Relaxed structures: Mg3Cd2HgTe6

A uniaxial stress strained Mg3Cd2HgTe6 along [100]. Positive strain is tensile. Indices refer to the conventional cell of the ordered crystal (Cm). The atoms and the rest of the lattice relaxed, so that the only stress is the imposed one.

Mg3Cd2HgTe6 (Cm), relaxed in PBEsol (VASP):
{"group": "Cm", "cell": {"a": 16.928, "b": 4.584, "c": 10.88, "beta": 105.57}, "sites": [["Cd", "2a", 0.0563, 0, 0.6124], ["Cd", "2a", 0.2777, 0.5, 0.557], ["Hg", "2a", 0.3895, 0, 0.2758], ["Mg", "2a", 0.1108, 0, 0.2218], ["Mg", "2a", 0.2224, 0.5, 0.9452], ["Mg", "2a", 0.4433, 0, 0.888], ["Te", "2a", 0.0157, 0.5, 0.1506], ["Te", "2a", 0.0693, 0.5, 0.7665], ["Te", "2a", 0.1803, 0, 0.4846], ["Te", "2a", 0.2342, 0, 0.0949], ["Te", "2a", 0.3476, 0.5, 0.8225], ["Te", "2a", 0.4029, 0.5, 0.4307]]}

Mg3Cd2HgTe6 (Cm), -3% uniaxial strain along [100], relaxed in HSE06 (VASP):
{"group": "Cm", "cell": {"a": 16.522, "b": 4.651, "c": 11.081, "beta": 105.58}, "sites": [["Cd", "2a", 0.0558, 0, 0.6144], ["Cd", "2a", 0.2778, 0.5, 0.5599], ["Hg", "2a", 0.3897, 0, 0.2764], ["Mg", "2a", 0.1115, 0, 0.2232], ["Mg", "2a", 0.2219, 0.5, 0.9467], ["Mg", "2a", 0.4435, 0, 0.8914], ["Te", "2a", 0.0178, 0.5, 0.15], ["Te", "2a", 0.0683, 0.5, 0.765], ["Te", "2a", 0.1804, 0, 0.4827], ["Te", "2a", 0.2331, 0, 0.0905], ["Te", "2a", 0.3485, 0.5, 0.8235], ["Te", "2a", 0.4018, 0.5, 0.4264]]}

Mg3Cd2HgTe6 (Cm), -3% uniaxial strain along [100], relaxed in PBEsol (VASP):
{"group": "Cm", "cell": {"a": 16.42, "b": 4.627, "c": 11.016, "beta": 105.68}, "sites": [["Cd", "2a", 0.056, 0, 0.6135], ["Cd", "2a", 0.2784, 0.5, 0.5601], ["Hg", "2a", 0.3893, 0, 0.2769], ["Mg", "2a", 0.1116, 0, 0.2249], ["Mg", "2a", 0.2216, 0.5, 0.946], ["Mg", "2a", 0.4436, 0, 0.8909], ["Te", "2a", 0.0174, 0.5, 0.1508], ["Te", "2a", 0.0678, 0.5, 0.7622], ["Te", "2a", 0.1815, 0, 0.4849], ["Te", "2a", 0.2327, 0, 0.0906], ["Te", "2a", 0.3485, 0.5, 0.8225], ["Te", "2a", 0.4017, 0.5, 0.4266]]}

Mg3Cd2HgTe6 (Cm), -3% uniaxial strain along [100], relaxed in r2SCAN (VASP):
{"group": "Cm", "cell": {"a": 16.535, "b": 4.652, "c": 11.087, "beta": 105.71}, "sites": [["Cd", "2a", 0.056, 0, 0.6141], ["Cd", "2a", 0.2777, 0.5, 0.5607], ["Hg", "2a", 0.3897, 0, 0.2765], ["Mg", "2a", 0.1116, 0, 0.2232], ["Mg", "2a", 0.2221, 0.5, 0.9466], ["Mg", "2a", 0.4437, 0, 0.891], ["Te", "2a", 0.0179, 0.5, 0.1499], ["Te", "2a", 0.0683, 0.5, 0.7646], ["Te", "2a", 0.1804, 0, 0.4827], ["Te", "2a", 0.2325, 0, 0.0898], ["Te", "2a", 0.3488, 0.5, 0.824], ["Te", "2a", 0.4014, 0.5, 0.427]]}

Mg3Cd2HgTe6 (Cm), -1.5% uniaxial strain along [100], relaxed in HSE06 (VASP):
{"group": "Cm", "cell": {"a": 16.777, "b": 4.629, "c": 11.018, "beta": 105.53}, "sites": [["Cd", "2a", 0.056, 0, 0.6137], ["Cd", "2a", 0.2776, 0.5, 0.5585], ["Hg", "2a", 0.3897, 0, 0.2757], ["Mg", "2a", 0.1112, 0, 0.2219], ["Mg", "2a", 0.2222, 0.5, 0.9463], ["Mg", "2a", 0.4434, 0, 0.8901], ["Te", "2a", 0.017, 0.5, 0.15], ["Te", "2a", 0.069, 0.5, 0.7669], ["Te", "2a", 0.1799, 0, 0.4826], ["Te", "2a", 0.2337, 0, 0.0925], ["Te", "2a", 0.3481, 0.5, 0.8235], ["Te", "2a", 0.4023, 0.5, 0.4283]]}

Mg3Cd2HgTe6 (Cm), -1.5% uniaxial strain along [100], relaxed in PBEsol (VASP):
{"group": "Cm", "cell": {"a": 16.674, "b": 4.604, "c": 10.948, "beta": 105.58}, "sites": [["Cd", "2a", 0.0562, 0, 0.6132], ["Cd", "2a", 0.2778, 0.5, 0.5583], ["Hg", "2a", 0.3896, 0, 0.2766], ["Mg", "2a", 0.1111, 0, 0.2231], ["Mg", "2a", 0.2221, 0.5, 0.9459], ["Mg", "2a", 0.4432, 0, 0.8892], ["Te", "2a", 0.0165, 0.5, 0.1503], ["Te", "2a", 0.0687, 0.5, 0.7647], ["Te", "2a", 0.1807, 0, 0.4845], ["Te", "2a", 0.2338, 0, 0.0931], ["Te", "2a", 0.3478, 0.5, 0.8221], ["Te", "2a", 0.4025, 0.5, 0.4289]]}

Mg3Cd2HgTe6 (Cm), -1.5% uniaxial strain along [100], relaxed in r2SCAN (VASP):
{"group": "Cm", "cell": {"a": 16.791, "b": 4.63, "c": 11.022, "beta": 105.62}, "sites": [["Cd", "2a", 0.0562, 0, 0.6136], ["Cd", "2a", 0.2775, 0.5, 0.559], ["Hg", "2a", 0.3897, 0, 0.2757], ["Mg", "2a", 0.1112, 0, 0.2219], ["Mg", "2a", 0.2224, 0.5, 0.9462], ["Mg", "2a", 0.4435, 0, 0.8896], ["Te", "2a", 0.0171, 0.5, 0.1497], ["Te", "2a", 0.0691, 0.5, 0.7668], ["Te", "2a", 0.1798, 0, 0.4826], ["Te", "2a", 0.2331, 0, 0.092], ["Te", "2a", 0.3483, 0.5, 0.8239], ["Te", "2a", 0.4021, 0.5, 0.429]]}

Mg3Cd2HgTe6 (Cm), +1.5% uniaxial strain along [100], relaxed in HSE06 (VASP):
{"group": "Cm", "cell": {"a": 17.288, "b": 4.593, "c": 10.886, "beta": 105.57}, "sites": [["Cd", "2a", 0.0561, 0, 0.6121], ["Cd", "2a", 0.2774, 0.5, 0.5561], ["Hg", "2a", 0.3894, 0, 0.274], ["Mg", "2a", 0.1108, 0, 0.2196], ["Mg", "2a", 0.2226, 0.5, 0.9448], ["Mg", "2a", 0.4435, 0, 0.8881], ["Te", "2a", 0.0158, 0.5, 0.1508], ["Te", "2a", 0.0698, 0.5, 0.7702], ["Te", "2a", 0.1793, 0, 0.4832], ["Te", "2a", 0.2344, 0, 0.0955], ["Te", "2a", 0.3478, 0.5, 0.8243], ["Te", "2a", 0.403, 0.5, 0.4314]]}

Mg3Cd2HgTe6 (Cm), +1.5% uniaxial strain along [100], relaxed in PBEsol (VASP):
{"group": "Cm", "cell": {"a": 17.182, "b": 4.566, "c": 10.808, "beta": 105.59}, "sites": [["Cd", "2a", 0.0563, 0, 0.6114], ["Cd", "2a", 0.2776, 0.5, 0.556], ["Hg", "2a", 0.3893, 0, 0.275], ["Mg", "2a", 0.1107, 0, 0.2205], ["Mg", "2a", 0.2226, 0.5, 0.9444], ["Mg", "2a", 0.4434, 0, 0.887], ["Te", "2a", 0.0152, 0.5, 0.1511], ["Te", "2a", 0.0697, 0.5, 0.7681], ["Te", "2a", 0.18, 0, 0.4849], ["Te", "2a", 0.2346, 0, 0.0963], ["Te", "2a", 0.3476, 0.5, 0.8231], ["Te", "2a", 0.4031, 0.5, 0.4323]]}

Mg3Cd2HgTe6 (Cm), +1.5% uniaxial strain along [100], relaxed in r2SCAN (VASP):
{"group": "Cm", "cell": {"a": 17.302, "b": 4.594, "c": 10.884, "beta": 105.62}, "sites": [["Cd", "2a", 0.0563, 0, 0.6118], ["Cd", "2a", 0.2774, 0.5, 0.5567], ["Hg", "2a", 0.3893, 0, 0.2737], ["Mg", "2a", 0.1107, 0, 0.2198], ["Mg", "2a", 0.2227, 0.5, 0.9446], ["Mg", "2a", 0.4435, 0, 0.8877], ["Te", "2a", 0.0161, 0.5, 0.1505], ["Te", "2a", 0.0699, 0.5, 0.77], ["Te", "2a", 0.1794, 0, 0.4833], ["Te", "2a", 0.2338, 0, 0.095], ["Te", "2a", 0.348, 0.5, 0.8249], ["Te", "2a", 0.4028, 0.5, 0.4322]]}

Mg3Cd2HgTe6 (Cm), +3% uniaxial strain along [100], relaxed in HSE06 (VASP):
{"group": "Cm", "cell": {"a": 17.544, "b": 4.577, "c": 10.818, "beta": 105.64}, "sites": [["Cd", "2a", 0.0561, 0, 0.611], ["Cd", "2a", 0.2774, 0.5, 0.5553], ["Hg", "2a", 0.3892, 0, 0.273], ["Mg", "2a", 0.1107, 0, 0.2186], ["Mg", "2a", 0.2227, 0.5, 0.9438], ["Mg", "2a", 0.4436, 0, 0.8873], ["Te", "2a", 0.0155, 0.5, 0.1515], ["Te", "2a", 0.0701, 0.5, 0.7714], ["Te", "2a", 0.1792, 0, 0.4837], ["Te", "2a", 0.2346, 0, 0.0966], ["Te", "2a", 0.3479, 0.5, 0.8252], ["Te", "2a", 0.4031, 0.5, 0.4326]]}

Mg3Cd2HgTe6 (Cm), +3% uniaxial strain along [100], relaxed in PBEsol (VASP):
{"group": "Cm", "cell": {"a": 17.436, "b": 4.55, "c": 10.734, "beta": 105.64}, "sites": [["Cd", "2a", 0.0563, 0, 0.6103], ["Cd", "2a", 0.2775, 0.5, 0.555], ["Hg", "2a", 0.3891, 0, 0.274], ["Mg", "2a", 0.1105, 0, 0.2192], ["Mg", "2a", 0.2228, 0.5, 0.9434], ["Mg", "2a", 0.4435, 0, 0.8861], ["Te", "2a", 0.0148, 0.5, 0.1519], ["Te", "2a", 0.0701, 0.5, 0.7696], ["Te", "2a", 0.1799, 0, 0.4853], ["Te", "2a", 0.2349, 0, 0.0975], ["Te", "2a", 0.3477, 0.5, 0.8239], ["Te", "2a", 0.4032, 0.5, 0.4337]]}

Mg3Cd2HgTe6 (Cm), +3% uniaxial strain along [100], relaxed in r2SCAN (VASP):
{"group": "Cm", "cell": {"a": 17.558, "b": 4.578, "c": 10.812, "beta": 105.67}, "sites": [["Cd", "2a", 0.0562, 0, 0.6106], ["Cd", "2a", 0.2775, 0.5, 0.5557], ["Hg", "2a", 0.389, 0, 0.2725], ["Mg", "2a", 0.1107, 0, 0.2189], ["Mg", "2a", 0.2228, 0.5, 0.9435], ["Mg", "2a", 0.4437, 0, 0.8869], ["Te", "2a", 0.0158, 0.5, 0.1514], ["Te", "2a", 0.0701, 0.5, 0.7713], ["Te", "2a", 0.1793, 0, 0.484], ["Te", "2a", 0.234, 0, 0.0961], ["Te", "2a", 0.3481, 0.5, 0.8257], ["Te", "2a", 0.403, 0.5, 0.4334]]}

Mg3Cd2HgTe6 (Cm), +3% uniaxial strain along [100], other dimensions held, relaxed in HSE06 (VASP):
{"group": "Cm", "cell": {"a": 17.544, "b": 4.61, "c": 10.977, "beta": 105.97}, "sites": [["Cd", "2a", 0.0563, 0, 0.6115], ["Cd", "2a", 0.2776, 0.5, 0.5557], ["Hg", "2a", 0.3894, 0, 0.2739], ["Mg", "2a", 0.1109, 0, 0.2193], ["Mg", "2a", 0.2229, 0.5, 0.9443], ["Mg", "2a", 0.4439, 0, 0.8879], ["Te", "2a", 0.0152, 0.5, 0.1513], ["Te", "2a", 0.0698, 0.5, 0.7703], ["Te", "2a", 0.179, 0, 0.4835], ["Te", "2a", 0.2343, 0, 0.096], ["Te", "2a", 0.3477, 0.5, 0.8243], ["Te", "2a", 0.4028, 0.5, 0.4319]]}

Mg3Cd2HgTe6 (Cm), +3% uniaxial strain along [100], other dimensions held, relaxed in PBEsol (VASP):
{"group": "Cm", "cell": {"a": 17.435, "b": 4.584, "c": 10.903, "beta": 106.01}, "sites": [["Cd", "2a", 0.0565, 0, 0.6108], ["Cd", "2a", 0.2777, 0.5, 0.5555], ["Hg", "2a", 0.3893, 0, 0.275], ["Mg", "2a", 0.1107, 0, 0.2201], ["Mg", "2a", 0.2231, 0.5, 0.9439], ["Mg", "2a", 0.4439, 0, 0.8868], ["Te", "2a", 0.0144, 0.5, 0.1518], ["Te", "2a", 0.0698, 0.5, 0.7683], ["Te", "2a", 0.1797, 0, 0.4852], ["Te", "2a", 0.2346, 0, 0.0969], ["Te", "2a", 0.3475, 0.5, 0.8229], ["Te", "2a", 0.4029, 0.5, 0.4329]]}

Mg3Cd2HgTe6 (Cm), +3% uniaxial strain along [100], other dimensions held, relaxed in r2SCAN (VASP):
{"group": "Cm", "cell": {"a": 17.558, "b": 4.611, "c": 10.979, "beta": 106.04}, "sites": [["Cd", "2a", 0.0564, 0, 0.6113], ["Cd", "2a", 0.2776, 0.5, 0.5561], ["Hg", "2a", 0.3894, 0, 0.2737], ["Mg", "2a", 0.1109, 0, 0.2194], ["Mg", "2a", 0.2231, 0.5, 0.9441], ["Mg", "2a", 0.4439, 0, 0.8874], ["Te", "2a", 0.0155, 0.5, 0.151], ["Te", "2a", 0.0699, 0.5, 0.7703], ["Te", "2a", 0.179, 0, 0.4836], ["Te", "2a", 0.2338, 0, 0.0955], ["Te", "2a", 0.3478, 0.5, 0.8247], ["Te", "2a", 0.4027, 0.5, 0.4327]]}
